Crystal record: HfZrI2Br2Cl2 (C2)

This crystal was modelled from ZrI2Cl (Ama2) by making a 1 + 1 superlattice of Zr and Hf (100) planes (on the ordered crystal's own axes), then replacing 50% of the I by Br in an ordered pattern.

How was it computed?
Structure relaxed by r2SCAN+D3(BJ) in the program VASP. Also run on that structure: TM (VASP). Relaxed separately: rev-vdW-DF2 (VASP).

Computing times, on virtual CPUs of a shared Intel Xeon server
Method | k-points | One run
r2SCAN+D3(BJ) (VASP) | 6×6×6 | not given
r2SCAN+D3(BJ) (GPAW) | 6×6×6 | 5.5 min on 8 CPUs
rev-vdW-DF2 (VASP) | 6×6×6 | not given
TM (VASP) | 6×6×6 | not given
One run is the wall time to compute the 8-atom cell from scratch, at fixed geometry with those k-points, plus any analysis of its bands, orbitals and charges, which differs between methods.

The formation energy's elemental references include the Br2 molecule and the I2 molecule. TM is Tao and Mo's meta-GGA, which comes from an expansion of the density matrix. The density of states is a broadened average over interpolated bands, and can be 20% or more from the value at the Fermi level itself.

What does the calculation predict?
Property | r2SCAN+D3(BJ) | rev-vdW-DF2 | TM
Formation energy (eV/atom) | −1.708 | −1.582 | n/a
Volume per atom (Å³) | 32.51 | 31.80 | n/a
Density of states within 0.4 eV of E_F (states/eV per atom) | 0.46 | 0.56 | 0.56

It has no band gap in r2SCAN+D3(BJ), and the states at the Fermi level are mainly Zr d and Hf d. With 7×8×8 k-points in place of 6×6×6, r2SCAN+D3(BJ) gives a density of states within 0.4 eV of E_F of 0.33 states/eV per atom.

Where are the atoms?
The crystal is monoclinic (C2). Its primitive cell in POSCAR format:
HfZrI2Br2Cl2
1.0
-0.0169 -0.0287 6.1957
-6.8312 -0.1791 0.004
3.1517 -6.0633 0.004
Cl Hf Zr Br I
2 1 1 2 2
Direct
0.243 0.2829 0.9768
0.757 0.0232 0.7171
0 0.0007 0.9993
0.5 0.9979 0.0021
0.2414 0.9893 0.3153
0.7586 0.6847 0.0107
0.2489 0.6661 0.6617
0.7511 0.3383 0.3339